Relaxed structures: AlIn3Se4

Sheets with different numbers of layers were taken from layered AlIn3Se4, stacked as in the bulk. Each sheet stands free in vacuum, and its atoms and in-plane lattice relaxed.

A sheet of AlIn3Se4 (P1), 1 layer, relaxed in r2SCAN+D3(BJ):
8
Lattice="7.9143 0.0034 0 -1.9725 5.3961 0 0 0 16.1826" pbc="T T F"
Se 5.871 2.336 6.393
Se 2.049 2.491 6.482
In 0.006 1.357 7.7
In 3.959 1.136 7.849
In 5.909 4.109 8.392
Al 2.006 3.899 8.473
Se 0.083 3.145 9.746
Se 3.883 3.125 9.786

A sheet of AlIn3Se4 (P1), 1 layer, relaxed in rVV10:
8
Lattice="8.0449 0.0027 0 -2.0056 5.4791 0 0 0 16.1826" pbc="T T F"
Se 5.958 2.369 6.351
Se 2.091 2.55 6.456
In 0.006 1.378 7.673
In 4.024 1.136 7.853
In 6.006 4.172 8.393
Al 2.04 3.949 8.489
Se 0.091 3.19 9.778
Se 3.941 3.184 9.827

A sheet of AlIn3Se4 (P1), 2 layers, relaxed in r2SCAN+D3(BJ):
16
Lattice="7.9363 0.0039 0 -1.9777 5.5132 0 0 0 20.7717" pbc="T T F"
Se 5.877 2.424 6.219
Se 2.051 2.59 6.288
In 0.005 1.44 7.511
In 3.958 1.228 7.684
In 5.925 4.282 8.131
Al 2.001 4.07 8.22
Se 0.072 3.285 9.471
Se 3.891 3.285 9.523
Se 1.922 0.746 11.257
Se 6.016 0.879 11.323
In 1.998 5.258 12.548
In 5.956 5.029 12.676
In 1.954 2.585 13.172
Al 5.98 2.366 13.256
Se 4.049 1.611 14.52
Se -0.075 1.564 14.553

A sheet of AlIn3Se4 (P1), 2 layers, relaxed in rVV10:
16
Lattice="8.0929 0.0046 0 -2.0164 5.6138 0 0 0 20.7717" pbc="T T F"
Se 5.982 2.444 6.21
Se 2.1 2.633 6.294
In 0.004 1.451 7.515
In 4.037 1.214 7.724
In 6.04 4.346 8.149
Al 2.042 4.116 8.259
Se 0.077 3.333 9.525
Se 3.963 3.343 9.588
Se 1.959 0.767 11.194
Se 6.137 0.922 11.267
In 2.04 5.372 12.515
In 6.071 5.122 12.652
In 1.993 2.65 13.144
Al 6.1 2.42 13.236
Se 4.141 1.669 14.523
Se -0.085 1.623 14.557

A sheet of AlIn3Se4 (P1), 4 layers, relaxed in r2SCAN+D3(BJ):
32
Lattice="7.96 0.0029 0 -1.9844 5.5901 0 0 0 29.9498" pbc="T T F"
Se 5.894 2.525 6.051
Se 2.05 2.685 6.113
In 0.001 1.537 7.344
In 3.966 1.32 7.509
In 5.938 4.427 7.918
Al 2.003 4.209 8.012
Se 0.067 3.429 9.261
Se 3.899 3.421 9.309
Se 1.915 0.84 10.952
Se 6.027 0.976 11
In 1.997 5.433 12.236
In 5.959 5.211 12.387
In 1.953 2.752 12.781
Al 5.984 2.534 12.87
Se 4.048 1.759 14.118
Se -0.085 1.729 14.164
Se 3.909 4.753 15.797
Se 0.061 4.884 15.844
In 5.975 3.756 17.081
In 1.977 3.529 17.231
In 5.931 1.074 17.624
Al 2.002 0.852 17.714
Se 0.066 0.078 18.963
Se 3.893 0.05 19.007
Se -0.065 3.078 20.653
Se 4.033 3.201 20.707
In 1.99 2.072 21.947
In 5.96 1.838 22.06
In -0.038 4.962 22.524
Al 4.001 4.734 22.609
Se 5.888 3.931 23.9
Se 2.064 3.985 23.873

A sheet of AlIn3Se4 (P1), 4 layers, relaxed in rVV10:
32
Lattice="8.1489 0.0068 0 -2.0288 5.7184 0 0 0 29.9498" pbc="T T F"
Se 6.012 2.495 6.202
Se 2.093 2.677 6.273
In -0.012 1.499 7.506
In 4.048 1.257 7.708
In 6.065 4.461 8.073
Al 2.041 4.219 8.193
Se 0.06 3.448 9.456
Se 3.977 3.452 9.513
Se 1.954 0.805 10.987
Se 6.164 0.971 11.043
In 2.044 5.535 12.314
In 6.093 5.289 12.473
In 1.992 2.792 12.811
Al 6.122 2.562 12.928
Se -0.097 1.771 14.245
Se 4.144 1.803 14.201
Se 4.009 4.863 15.712
Se 0.067 5.015 15.762
In 6.126 3.872 17.04
In 2.028 3.618 17.192
In 6.075 1.129 17.535
Al 2.056 0.891 17.646
Se 0.08 0.135 18.925
Se 3.984 0.106 18.964
Se -0.049 3.209 20.453
Se 4.142 3.35 20.504
In 2.056 2.199 21.783
In 6.114 1.942 21.892
In -0.022 5.157 22.338
Al 4.114 4.913 22.429
Se 6.033 4.121 23.741
Se 2.144 4.178 23.718

A sheet of AlIn3Se4 (P1), 4 layers, relaxed in r2SCAN+D4:
32
Lattice="7.9757 0.0028 0 -1.9884 5.5954 0 0 0 29.9498" pbc="T T F"
Se 5.907 2.528 6.022
Se 2.054 2.687 6.082
In 0.002 1.541 7.313
In 3.974 1.324 7.476
In 5.95 4.432 7.886
Al 2.007 4.214 7.98
Se 0.068 3.436 9.228
Se 3.907 3.427 9.276
Se 1.92 0.841 10.941
Se 6.039 0.978 10.988
In 2.001 5.44 12.224
In 5.97 5.218 12.374
In 1.957 2.755 12.77
Al 5.996 2.537 12.859
Se 4.056 1.762 14.106
Se -0.086 1.733 14.152
Se 3.917 4.755 15.81
Se 0.06 4.887 15.856
In 5.987 3.758 17.092
In 1.98 3.532 17.242
In 5.943 1.073 17.637
Al 2.006 0.851 17.727
Se 0.066 0.078 18.975
Se 3.9 0.05 19.019
Se -0.066 3.077 20.686
Se 4.04 3.2 20.739
In 1.993 2.073 21.979
In 5.971 1.839 22.093
Al 4.008 4.736 22.639
In -0.039 4.965 22.555
Se 5.898 3.936 23.929
Se 2.068 3.988 23.902
